Relaxed structures: HfZr2TiO8

In HfZr2TiO8, one Zr atom in 4 was replaced by V, Y or La. All runs used one cell of 24 atoms, in which the atoms and the lattice relaxed.

V substituting for Zr in HfZr2TiO8 (P-42m), 1 in 4, spin-polarized, relaxed in PBEsol (VASP):
{"group": "F222", "cell": {"a": 9.84, "b": 10.106, "c": 10.11}, "sites": [["Hf", "8h", 0.25, 0.25, 0.5013], ["O", "16k", 0.1202, 0.1506, 0.6492], ["O", "16k", 0.1217, 0.1509, 0.1491], ["O", "16k", 0.1321, 0.0949, 0.4063], ["O", "16k", 0.1379, 0.1039, 0.8972], ["Ti", "8j", 0.0033, 0.25, 0.75], ["V", "4b", 0, 0, 0.5], ["Zr", "4a", 0, 0, 0], ["Zr", "8i", 0.25, 0.0011, 0.75]]}

Y substituting for Zr in HfZr2TiO8 (P-42m), 1 in 4, spin-polarized, relaxed in PBEsol (VASP):
{"group": "F222", "cell": {"a": 10.11, "b": 10.135, "c": 10.297}, "sites": [["Hf", "8f", 0, 0.2484, 0], ["O", "16k", 0.103, 0.1039, 0.8583], ["O", "16k", 0.1113, 0.1103, 0.3447], ["O", "16k", 0.1352, 0.1375, 0.5963], ["O", "16k", 0.1476, 0.1492, 0.0969], ["Ti", "8g", 0, 0, 0.2508], ["Y", "4d", 0.25, 0.25, 0.75], ["Zr", "4c", 0.25, 0.25, 0.25], ["Zr", "8e", 0.2498, 0, 0.5]]}

La substituting for Zr in HfZr2TiO8 (P-42m), 1 in 4, spin-polarized, relaxed in PBEsol (VASP):
24
Lattice="5.0715 0 5.0535 -5.14 0 5.1221 0.0342 -5.2827 -5.0878" pbc="T T T"
Ti 0.008 -5.278 -2.546
O -1.371 -3.594 -1.279
O 0.97 -4.438 -1.213
La -2.562 -5.27 0.015
Zr 2.544 -5.281 -0.019
Zr 0.07 -2.756 0.034
O -1.485 -1.69 0.922
O 1.663 -3.588 1.075
O 4.119 -4.438 1.175
O -3.753 -3.594 1.309
O -0.956 -4.137 1.474
O 1.07 -1.155 1.572
Hf -2.544 -2.485 2.477
Hf 2.492 -2.485 2.606
O -1.121 -1.155 3.511
O 3.739 -0.861 3.524
O 0.905 -4.137 3.609
O -3.87 -1.689 3.892
O -1.714 -3.588 4.008
O 1.434 -1.69 4.162
Zr -0.122 -2.756 5.049
O -1.321 -1.689 6.313
O 1.281 -0.861 6.614
Ti -0.06 -0.059 7.63
